Crystal record: SnGe5Te6 (Pm)

The starting structure is that of GeTe (R3m), with 1/6 of the Ge replaced by Sn in one ordered arrangement.

PBEsol: plane-wave DFT (our DFT code), gave the structure
HSE06@PBE: hybrid DFT (GPAW), at the PBEsol geometry
PET-MAD-S 1.6: machine-learned potential, relaxed for itself
GLLB-SC: DFT with a model potential (GPAW), at the PBEsol geometry

Computing times, on virtual CPUs of a shared Intel Xeon (Granite Rapids) server
Method | k-points | One run
PBEsol (our DFT code) | 6×2×5 | not given
GLLB-SC (GPAW) | 6×2×5 | 2.6 min on 2 CPUs
HSE06@PBE (GPAW) | 4×1×3 | 2.2 min on 2 CPUs
PET-MAD-S 1.6 | n/a | under 1 s on 1 CPU
One run is the wall time to compute the 12-atom cell from scratch, at fixed geometry with those k-points, plus any analysis of its bands, orbitals and charges, which differs between methods.

Spin-orbit coupling is left out of the properties listed below, though the crystal holds Te.

The crystal is monoclinic, Pm (No. 6), with a = 4.286 Å, b = 12.637 Å, c = 6.018 Å, β = 91.4°. Its sites are Ge 2c (0.008, 0.3302, 0.997), 2c (0.501, 0.1620, 0.499), 1a (0.010, 0, 0.997); Sn 1b (0.492, 1/2, 0.508); Te 2c (0.958, 0.3224, 0.523), 1b (0.446, 1/2, 0.015), 2c (0.455, 0.1657, 0.022), 1a (0.956, 0, 0.523). Sn has 6 Te at 2.97 to 3.21 Å; Ge has 6 Te at 2.82 to 3.23 Å.

Property | Method and value
Band gap (eV) | PBEsol gives 0.27, HSE06@PBE gives 0.43, GLLB-SC gives 0.48
Formation energy (eV/atom) | PBEsol gives −0.120, PET-MAD-S 1.6 gives −0.069
Volume per atom (Å³) | PBEsol gives 27.15, PET-MAD-S 1.6 gives 28.88
Bulk modulus (GPa) | PET-MAD-S 1.6 gives 28

The PBEsol gap is so narrow that the bands may be crossed or inverted.

At 0 K, PET-MAD-S 1.6 finds no imaginary vibration in a supercell of 48 atoms.